Relaxed structures: NaSr2TlCl6

In NaSr2TlCl6, every Tl atom was replaced by Li, Rb, Ag or Cs. Each began in the structure of NaSr2TlCl6, and the atoms and the lattice relaxed within its symmetry.

NaSr2TlCl6 (R3), relaxed in vdW-DF2 (VASP):
{"group": "R3", "cell": {"a": 7.571, "c": 19.94}, "sites": [["Cl", "9b", 0.0161, 0.3479, 0.2727], ["Cl", "9b", 0.0769, 0.7166, 0.7678], ["Na", "3a", 0, 0, 0], ["Sr", "3a", 0, 0, 0.2032], ["Sr", "3a", 0, 0, 0.6933], ["Tl", "3a", 0, 0, 0.4819]]}

NaSr2LiCl6 (R3), relaxed in PBEsol (our DFT code):
{"group": "R3", "cell": {"a": 6.99, "c": 18.515}, "sites": [["Cl", "9b", 0.046, 0.7096, 0.5668], ["Cl", "9b", 0.0565, 0.3626, 0.0713], ["Li", "3a", 0, 0, 0.4967], ["Na", "3a", 0, 0, 0.9999], ["Sr", "3a", 0, 0, 0.2933], ["Sr", "3a", 0, 0, 0.7959]]}

NaSr2LiCl6 (R3), relaxed in vdW-DF2 (VASP):
{"group": "R3", "cell": {"a": 7.131, "c": 19.039}, "sites": [["Cl", "9b", 0.0438, 0.71, 0.5662], ["Cl", "9b", 0.0512, 0.3541, 0.0696], ["Li", "3a", 0, 0, 0.5047], ["Na", "3a", 0, 0, 0.9988], ["Sr", "3a", 0, 0, 0.2947], ["Sr", "3a", 0, 0, 0.7949]]}

NaSr2RbCl6 (R3), relaxed in PBEsol (our DFT code):
{"group": "R3", "cell": {"a": 7.462, "c": 19.496}, "sites": [["Cl", "9b", 0.0103, 0.3153, 0.3943], ["Cl", "9b", 0.0277, 0.6088, 0.5649], ["Na", "3a", 0, 0, 0.0001], ["Rb", "3a", 0, 0, 0.5202], ["Sr", "3a", 0, 0, 0.3055], ["Sr", "3a", 0, 0, 0.797]]}

NaSr2RbCl6 (R3), relaxed in vdW-DF2 (VASP):
{"group": "R3", "cell": {"a": 7.597, "c": 19.935}, "sites": [["Cl", "9b", 0.0195, 0.3492, 0.2725], ["Cl", "9b", 0.0815, 0.7216, 0.7681], ["Na", "3a", 0, 0, 0], ["Rb", "3a", 0, 0, 0.4806], ["Sr", "3a", 0, 0, 0.2032], ["Sr", "3a", 0, 0, 0.694]]}

NaSr2AgCl6 (R3), relaxed in PBEsol (our DFT code):
{"group": "R3", "cell": {"a": 7.075, "c": 18.978}, "sites": [["Ag", "3a", 0, 0, 0.5003], ["Cl", "9b", 0.017, 0.6431, 0.7663], ["Cl", "9b", 0.0182, 0.3089, 0.5988], ["Na", "3a", 0, 0, 0.0003], ["Sr", "3a", 0, 0, 0.2019], ["Sr", "3a", 0, 0, 0.7018]]}

NaSr2AgCl6 (R3), relaxed in vdW-DF2 (VASP):
{"group": "R3", "cell": {"a": 7.282, "c": 19.578}, "sites": [["Ag", "3a", 0, 0, 0.4952], ["Cl", "9b", 0.0108, 0.7036, 0.0997], ["Cl", "9b", 0.0158, 0.3665, 0.2677], ["Na", "3a", 0, 0, 0.0005], ["Sr", "3a", 0, 0, 0.2025], ["Sr", "3a", 0, 0, 0.6992]]}

NaSr2CsCl6 (R3), relaxed in PBEsol (our DFT code):
{"group": "R3", "cell": {"a": 7.531, "c": 19.646}, "sites": [["Cl", "9b", 0.0103, 0.3614, 0.0583], ["Cl", "9b", 0.0224, 0.5774, 0.5632], ["Cs", "3a", 0, 0, 0.5332], ["Na", "3a", 0, 0, 0.9983], ["Sr", "3a", 0, 0, 0.3082], ["Sr", "3a", 0, 0, 0.7963]]}

NaSr2CsCl6 (R3), relaxed in vdW-DF2 (VASP):
{"group": "R3", "cell": {"a": 7.687, "c": 20.059}, "sites": [["Cl", "9b", 0.0197, 0.3406, 0.2758], ["Cl", "9b", 0.1117, 0.7582, 0.7705], ["Cs", "3a", 0, 0, 0.4637], ["Na", "3a", 0, 0, 0.0019], ["Sr", "3a", 0, 0, 0.2042], ["Sr", "3a", 0, 0, 0.691]]}

NaSr2CsCl6 (R3), held on the lattice of NaSr2TlCl6, relaxed in r2SCAN (our DFT code):
{"group": "R3", "cell": {"a": 7.474, "c": 19.617}, "sites": [["Cl", "9b", 0.0166, 0.3423, 0.2752], ["Cl", "9b", 0.1156, 0.7631, 0.7712], ["Cs", "3a", 0, 0, 0.462], ["Na", "3a", 0, 0, 0.0036], ["Sr", "3a", 0, 0, 0.2049], ["Sr", "3a", 0, 0, 0.6898]]}

NaSr2CsCl6 (R3), held on the lattice of NaSr2TlCl6, relaxed in PBEsol (our DFT code):
{"group": "R3", "cell": {"a": 7.406, "c": 19.424}, "sites": [["Cl", "9b", 0.0202, 0.3456, 0.2742], ["Cl", "9b", 0.1129, 0.7591, 0.7712], ["Cs", "3a", 0, 0, 0.4655], ["Na", "3a", 0, 0, 0.0023], ["Sr", "3a", 0, 0, 0.2051], ["Sr", "3a", 0, 0, 0.6907]]}

NaSr2CsCl6 (R3), held on the lattice of NaSr2TlCl6, relaxed in vdW-DF2 (VASP):
{"group": "R3", "cell": {"a": 7.571, "c": 19.939}, "sites": [["Cl", "9b", 0.0053, 0.3247, 0.3916], ["Cl", "9b", 0.0185, 0.5714, 0.5621], ["Cs", "3a", 0, 0, 0.5372], ["Na", "3a", 0, 0, 0.997], ["Sr", "3a", 0, 0, 0.3102], ["Sr", "3a", 0, 0, 0.7949]]}
